Orthorhombic WRuIr2 from first principles

The starting structure is a calculated one from the Open Quantum Materials Database.

r2SCAN: meta-GGA DFT (our DFT code), gave the structure
PBEsol: plane-wave DFT (our DFT code), relaxed for itself
SevenNet-l3i5: machine-learned potential, relaxed for itself

Computing times, on virtual CPUs of a shared AMD EPYC server
Method | k-points | One run
r2SCAN (our DFT code) | 8×7×7 | 66 s on 1 CPU
PBEsol (our DFT code) | 8×7×7 | 66 s on 1 CPU
mTASK (VASP) | 8×7×7 | not given
r2SCAN+D3(BJ)-ATM (our DFT code) | 8×7×7 | 1.9 min on 2 CPUs
HSE06 (our DFT code) | 7×6×6 | 60 s on 6 CPUs
HSE03+SOC (our DFT code) | 7×6×6 | 5.4 min on 16 CPUs
SevenNet-l3i5 | n/a | under 1 s on 1 CPU
PBEsol+DMFT (w2dynamics) | 8×8×8 | not given
One run is the wall time to compute the 8-atom cell from scratch, at fixed geometry with those k-points, plus any analysis of its bands, orbitals and charges, which differs between methods. DMFT's k-points and times are for primitive cells, which can have fewer atoms, and one run covers its bands and all the iterations of its loop.

The resistivity is only the part that phonons cause in a perfect, ordered crystal, by the Boltzmann equation with harmonic phonons and no thermal expansion. In tests, half of 74 compounds measured 1.1 to 2 times r2SCAN's value, or 1.2 to 2.1 times PBEsol's, in part from their defects. A quarter measured more, carbides often several times as much, and a few about a third less than was computed. Spin-orbit coupling is left out, and can matter with Ir or W: in tests with Ta, W, Re, Ir and Pt, leaving it out put the resistivity 4 to 36% low. The mean over directions is the inverse of the mean conductivity, and is near a polycrystal's value.

Property | r2SCAN | PBEsol | SevenNet-l3i5
Formation energy (eV/atom) | −0.341 | −0.338 | −0.287
Volume per atom (Å³) | 14.28 | 14.12 | 14.71
Resistivity from phonons at 300 K (mean over directions), in μΩ cm | 11.9 | 11.6 | n/a
Bulk modulus (GPa) | n/a | 376 | 349

It has no band gap in r2SCAN, and the states at the Fermi level are mainly Ir d and Ru d. It has none in HSE06 or HSE03+SOC either. Dynamical mean-field theory (PBEsol+DMFT in w2dynamics; U = 4.7 eV and J = 0.62 eV on Ru d) describes the paramagnet at 600 K. Such results depend on U and J. The paramagnet is a Fermi liquid. It has a mass enhancement of 1.0 and no large unscreened d moment.

At 0 K, r2SCAN finds no imaginary vibration in a supercell of 96 atoms.

The crystal is orthorhombic (Ama2). Its primitive cell in fractional coordinates:
a, b, c = 4.374, 5.486, 5.486 Å; α, β, γ = 119.81°, 90°, 90°
Ru 0.25 0.6699 0.8349
Ru 0.75 0.8349 0.6699
W 0.25 0.1649 0.8347
W 0.75 0.8347 0.1649
Ir 0.25 0.6693 0.3367
Ir 0.75 0.3367 0.6693
Ir 0.25 0.171 0.3367
Ir 0.75 0.3367 0.171